Relaxed structures: HfZrN2

A uniaxial stress strained HfZrN2 along [0001]. Positive strain is tensile. The atoms and the rest of the lattice relaxed, so that the only stress is the imposed one.

HfZrN2 (P-6m2), -1% uniaxial strain along [0001], relaxed in r2SCAN (VASP):
{"group": "P-6m2", "cell": {"a": 3.165, "c": 21.594}, "sites": [["Hf", "1e", "2/3", "1/3", 0], ["Hf", "1f", "2/3", "1/3", 0.5], ["Hf", "2h", "1/3", "2/3", 0.124], ["N", "2g", 0, 0, 0.0618], ["N", "2g", 0, 0, 0.1849], ["N", "2g", 0, 0, 0.3118], ["N", "2g", 0, 0, 0.4387], ["Zr", "2h", "1/3", "2/3", 0.375], ["Zr", "2i", "2/3", "1/3", 0.2489]]}

HfZrN2 (P-6m2), -1% uniaxial strain along [0001], relaxed in PBEsol (VASP):
{"group": "P-6m2", "cell": {"a": 3.148, "c": 21.438}, "sites": [["Hf", "1e", "2/3", "1/3", 0], ["Hf", "1f", "2/3", "1/3", 0.5], ["Hf", "2h", "1/3", "2/3", 0.1241], ["N", "2g", 0, 0, 0.0619], ["N", "2g", 0, 0, 0.1853], ["N", "2g", 0, 0, 0.3119], ["N", "2g", 0, 0, 0.4385], ["Zr", "2h", "1/3", "2/3", 0.375], ["Zr", "2i", "2/3", "1/3", 0.2491]]}

HfZrN2 (P-6m2), -2% uniaxial strain along [0001], relaxed in r2SCAN (VASP):
{"group": "P-6m2", "cell": {"a": 3.171, "c": 21.376}, "sites": [["Hf", "1e", "2/3", "1/3", 0], ["Hf", "1f", "2/3", "1/3", 0.5], ["Hf", "2h", "1/3", "2/3", 0.124], ["N", "2g", 0, 0, 0.0618], ["N", "2g", 0, 0, 0.185], ["N", "2g", 0, 0, 0.3118], ["N", "2g", 0, 0, 0.4386], ["Zr", "2h", "1/3", "2/3", 0.375], ["Zr", "2i", "2/3", "1/3", 0.2489]]}

HfZrN2 (P-6m2), -2% uniaxial strain along [0001], relaxed in PBEsol (VASP):
{"group": "P-6m2", "cell": {"a": 3.154, "c": 21.221}, "sites": [["Hf", "1e", "2/3", "1/3", 0], ["Hf", "1f", "2/3", "1/3", 0.5], ["Hf", "2h", "1/3", "2/3", 0.1241], ["N", "2g", 0, 0, 0.0619], ["N", "2g", 0, 0, 0.1854], ["N", "2g", 0, 0, 0.3119], ["N", "2g", 0, 0, 0.4385], ["Zr", "2h", "1/3", "2/3", 0.375], ["Zr", "2i", "2/3", "1/3", 0.2491]]}

HfZrN2 (P-6m2), -3% uniaxial strain along [0001], relaxed in r2SCAN (VASP):
{"group": "P-6m2", "cell": {"a": 3.177, "c": 21.158}, "sites": [["Hf", "1e", "2/3", "1/3", 0], ["Hf", "1f", "2/3", "1/3", 0.5], ["Hf", "2h", "1/3", "2/3", 0.124], ["N", "2g", 0, 0, 0.0619], ["N", "2g", 0, 0, 0.1851], ["N", "2g", 0, 0, 0.3119], ["N", "2g", 0, 0, 0.4386], ["Zr", "2h", "1/3", "2/3", 0.375], ["Zr", "2i", "2/3", "1/3", 0.2489]]}

HfZrN2 (P-6m2), -3% uniaxial strain along [0001], relaxed in PBEsol (VASP):
{"group": "P-6m2", "cell": {"a": 3.161, "c": 21.005}, "sites": [["Hf", "1e", "2/3", "1/3", 0], ["Hf", "1f", "2/3", "1/3", 0.5], ["Hf", "2h", "1/3", "2/3", 0.1241], ["N", "2g", 0, 0, 0.0619], ["N", "2g", 0, 0, 0.1855], ["N", "2g", 0, 0, 0.312], ["N", "2g", 0, 0, 0.4384], ["Zr", "2h", "1/3", "2/3", 0.375], ["Zr", "2i", "2/3", "1/3", 0.2491]]}

HfZrN2 (P-6m2), -3% uniaxial strain along [0001], other dimensions held, relaxed in r2SCAN (VASP):
{"group": "P-6m2", "cell": {"a": 3.159, "c": 21.158}, "sites": [["Hf", "1e", "2/3", "1/3", 0], ["Hf", "1f", "2/3", "1/3", 0.5], ["Hf", "2h", "1/3", "2/3", 0.124], ["N", "2g", 0, 0, 0.0618], ["N", "2g", 0, 0, 0.1851], ["N", "2g", 0, 0, 0.3119], ["N", "2g", 0, 0, 0.4386], ["Zr", "2h", "1/3", "2/3", 0.375], ["Zr", "2i", "2/3", "1/3", 0.2489]]}

HfZrN2 (P-6m2), -3% uniaxial strain along [0001], other dimensions held, relaxed in PBEsol (VASP):
{"group": "P-6m2", "cell": {"a": 3.142, "c": 21.005}, "sites": [["Hf", "1e", "2/3", "1/3", 0], ["Hf", "1f", "2/3", "1/3", 0.5], ["Hf", "2h", "1/3", "2/3", 0.1241], ["N", "2g", 0, 0, 0.0619], ["N", "2g", 0, 0, 0.1854], ["N", "2g", 0, 0, 0.312], ["N", "2g", 0, 0, 0.4384], ["Zr", "2h", "1/3", "2/3", 0.375], ["Zr", "2i", "2/3", "1/3", 0.2491]]}
